Crystal record: Ni2VCr3O8 (Cm)

The starting structure is that of Zn2Cr3FeO8 (R-3m), with Fe replaced by V, and Zn replaced by Ni.

Method
VASP relaxed the atoms and the lattice in PBE+U, with PBE PAW potentials (O, V_pv, Cr_pv, Ni_pv), a 520 eV cutoff, Gaussian smearing of 0.05 eV, U = 3.25 eV on V d, U = 3.7 eV on Cr d, U = 6.2 eV on Ni d and 5×5×5 k-points along the computed cell's own vectors. r2SCAN was run once at that geometry, with no U, from the same starting spins. Its potential for Cr has the 3p shell in the core. The spins are collinear and spin–orbit coupling is left out, so no moment has an orbital part. An atom's moment is the part within a sphere round it, so the atoms' moments needn't add up to the cell's. In a test, such moments on V to Ni lay typically 0.2 to 0.4 μB from measured ordered moments. In a test, a search of spin orders like the one below ended with antiparallel spins for three in four known antiferromagnets, and with parallel ones for seven in eight ferromagnets.

Computing times, on virtual CPUs of a shared Intel Xeon server
Method | k-points | Work | Runs | Total CPU time
PBE+U (VASP) | 5×5×5 | 1 cell of 14 atoms, relaxed | 11 | 6.6 h
r2SCAN (VASP) | 5×5×5 | 1 cell of 14 atoms, fixed geometry | 1 | 49 min
A total includes any relaxation, mostly from another method's geometry, and further runs for band edges, spin states, other properties or references, whose cells and meshes can differ.

The relaxed crystal lies within 0.1 Å of the higher symmetry C2/m. In a test of crystals so near a higher symmetry, about one in twenty had stopped over 1 meV per atom short of its minimum. The PBE+U formation energy is against the pure elements, each relaxed by the same method but with no U on V, Cr or Ni. It includes the fitted corrections of Wang et al. (2021) that the Materials Project uses: −0.687 eV for each O, −1.700 eV for each V, −1.999 eV for each Cr and −2.541 eV for each Ni. In a test on known compounds, such values lay typically 0.05 eV per atom from measured enthalpies, and over 0.18 in one case of ten. It doesn't show whether the crystal is stable against other compounds.

Results
Net spin moment of the 14-atom cell: PBE+U gives 1.00 μB, r2SCAN gives 1.00 μB
Formation energy: PBE+U gives −2.066 eV/atom
Volume: PBE+U gives 10.89 Å³ per atom

In PBE+U the state given has antiparallel spins that don't cancel, and a gap at the computed k-points. Its spins started with sizes of 3 μB on V, 4 μB on Cr and 3 μB on Ni. The crystal was first relaxed from a start with parallel spins, and two other patterns of signs were then tried at that geometry. The lower lay 106 meV per atom of Cr, Ni or V below the first state, so it was relaxed in its turn and is the one given. The first had parallel spins, with a net moment of 15.00 μB for this cell. An order that wasn't tried may lie lower. The relaxation kept the symmetry of the atoms and their starting spins. Any distortions of under 0.02 Å were then averaged out. The crystal started in the space group R-3m and ended in Cm. That change may belong to this one state at 0 K, and need not be seen in a sample.

Structure
The crystal is monoclinic (Cm). Its 14-atom cell in JSON:
{"lattice_angstrom": [[3.0115, 1.7387, 4.9469], [-2.9465, 1.7968, 4.8876], [0.0828, -3.4502, 4.8876]], "species": ["O", "O", "O", "O", "O", "O", "O", "O", "V", "Cr", "Cr", "Cr", "Ni", "Ni"], "fractional": [[0.7258, 0.7436, 0.7436], [0.2648, 0.2574, 0.2574], [0.2824, 0.7485, 0.7485], [0.744, 0.2794, 0.7367], [0.744, 0.7367, 0.2794], [0.7212, 0.2545, 0.2545], [0.2545, 0.7148, 0.2743], [0.2545, 0.2743, 0.7148], [0.5028, 0.5, 0.5], [0.9985, 0.5, 0.5], [0.4993, 0.0019, 0.4988], [0.4993, 0.4988, 0.0019], [0.1301, 0.119, 0.119], [0.8788, 0.8711, 0.8711]]}

Spin moments in μB, in the same order of atoms:
PBE+U: 0.00 −0.04 0.00 0.03 0.03 −0.05 −0.01 −0.01 −1.86 −2.91 2.92 2.92 −1.82 1.81
r2SCAN: 0.02 −0.05 0.05 0.06 0.06 −0.04 −0.02 −0.02 −1.76 −2.84 2.82 2.82 −1.67 1.63